Cr11MnAs7 (Pm)

The starting structure is that of Cr12P7 (Pm), with the Cr on one of its sites replaced by Mn, and P replaced by As.

Method
VASP relaxed the atoms and the lattice in PBE, with PBE PAW potentials (Cr_pv, Mn_pv, As), a 520 eV cutoff, Gaussian smearing of 0.1 eV and 3×8×3 k-points along the computed cell's own vectors. The spins are collinear and spin–orbit coupling is left out, so no moment has an orbital part. An atom's moment is the part within a sphere round it, so the atoms' moments needn't add up to the cell's. In a test, such moments on V to Ni lay typically 0.2 to 0.4 μB from measured ordered moments. In a test, a search of spin orders like the one below ended with antiparallel spins for three in four known antiferromagnets, and with parallel ones for seven in eight ferromagnets.

Computing times, on virtual CPUs of a shared Intel Xeon server
Method | k-points | Work | Runs | Total CPU time
PBE (VASP) | 3×8×3 | 1 cell of 19 atoms, relaxed | 7 | 19 h
A total includes any relaxation, mostly from another method's geometry, and further runs for band edges, spin states, other properties or references, whose cells and meshes can differ.

The PBE formation energy is against the pure elements, each relaxed by the same method, and has no fitted corrections. In a test on known compounds, such values lay typically 0.05 eV per atom from measured enthalpies, and over 0.18 in one case of ten. It doesn't show whether the crystal is stable against other compounds.

Structure
The crystal is monoclinic (Pm). Its 19-atom cell in POSCAR format:
Cr11MnAs7
1.0
9.2086 0 0.0092
0 3.6025 0
-4.5843 0 7.9889
Cr Mn As
11 1 7
Direct
0.1395 0 0.6299
0.4905 0 0.8617
0.3719 0 0.5106
0.2559 0 0.9844
0.7314 0 0.7465
0.0136 0 0.2715
0.8625 0.5 0.3678
0.504 0.5 0.1367
0.2144 0.5 0.2055
0.9951 0.5 0.7878
0.7934 0.5 0.0088
0.6255 0.5 0.4855
0 0 0.0007
0.8471 0 0.5566
0.7062 0 0.1543
0.4442 0 0.2915
0.292 0.5 0.829
0.5416 0.5 0.7099
0.1713 0.5 0.4613

Spin moments in μB, in the same order of atoms:
PBE: 0.11 0.06 0.00 −2.13 −2.01 −2.13 2.07 2.03 2.78 2.82 2.78 2.82 −0.02 −0.07 −0.08 −0.08 0.00 0.01 0.01

Results
Net spin moment of the 19-atom cell: PBE gives 9.12 μB
Formation energy: PBE gives −0.036 eV/atom
Volume: PBE gives 13.96 Å³ per atom

In PBE the state given has antiparallel spins that don't cancel, and no gap or one of under 0.1 eV. Its spins started with sizes of 3 μB on Cr and 4 μB on Mn. The crystal was first relaxed from a start with parallel spins, and two other patterns of signs were then tried at that geometry. The first state is the one given. The nearest other had antiparallel spins that don't cancel, with a net moment of 7.20 μB for this cell, and lay 21 meV per atom of Cr or Mn above it. An order that wasn't tried may lie lower. The relaxation kept the symmetry of the atoms and their starting spins. Any distortions of under 0.02 Å were then averaged out.